Relaxed structures: NbWSe2Te2

Biaxial strain was applied to NbWSe2Te2 in the (0001) plane. Positive strain is tensile. The atoms and the rest of the lattice relaxed, so that the only stress is the imposed one.

NbWSe2Te2 (P3m1), relaxed in PBE+D3(BJ) (GPAW):
{"group": "P3m1", "cell": {"a": 3.45, "c": 13.067}, "sites": [["Nb", "1a", 0, 0, 0.7409], ["Se", "1a", 0, 0, 0.1225], ["Se", "1b", "1/3", "2/3", 0.6159], ["Te", "1a", 0, 0, 0.3871], ["Te", "1b", "1/3", "2/3", 0.8887], ["W", "1b", "1/3", "2/3", 0.2449]]}

NbWSe2Te2 (P3m1), -1% biaxial strain in the (0001) plane, relaxed in PBE+D3(BJ) (GPAW):
{"group": "P3m1", "cell": {"a": 3.416, "c": 13.128}, "sites": [["Nb", "1a", 0, 0, 0.7408], ["Se", "1a", 0, 0, 0.1222], ["Se", "1b", "1/3", "2/3", 0.6151], ["Te", "1a", 0, 0, 0.3878], ["Te", "1b", "1/3", "2/3", 0.8889], ["W", "1b", "1/3", "2/3", 0.2452]]}

NbWSe2Te2 (P3m1), -2% biaxial strain in the (0001) plane, relaxed in PBE+D3(BJ) (GPAW):
{"group": "P3m1", "cell": {"a": 3.381, "c": 13.199}, "sites": [["Nb", "1a", 0, 0, 0.7405], ["Se", "1a", 0, 0, 0.1221], ["Se", "1b", "1/3", "2/3", 0.6144], ["Te", "1a", 0, 0, 0.3884], ["Te", "1b", "1/3", "2/3", 0.8891], ["W", "1b", "1/3", "2/3", 0.2456]]}

NbWSe2Te2 (P3m1), -3% biaxial strain in the (0001) plane, relaxed in PBE+D3(BJ) (GPAW):
{"group": "P3m1", "cell": {"a": 3.347, "c": 13.282}, "sites": [["Nb", "1a", 0, 0, 0.74], ["Se", "1a", 0, 0, 0.1221], ["Se", "1b", "1/3", "2/3", 0.6134], ["Te", "1a", 0, 0, 0.389], ["Te", "1b", "1/3", "2/3", 0.8894], ["W", "1b", "1/3", "2/3", 0.246]]}

NbWSe2Te2 (P3m1), -3% biaxial strain in the (0001) plane, other dimensions held, relaxed in PBE+D3(BJ) (GPAW):
{"group": "P3m1", "cell": {"a": 3.347, "c": 13.067}, "sites": [["Nb", "1a", 0, 0, 0.7406], ["Se", "1a", 0, 0, 0.1198], ["Se", "1b", "1/3", "2/3", 0.6123], ["Te", "1a", 0, 0, 0.3904], ["Te", "1b", "1/3", "2/3", 0.8916], ["W", "1b", "1/3", "2/3", 0.2453]]}
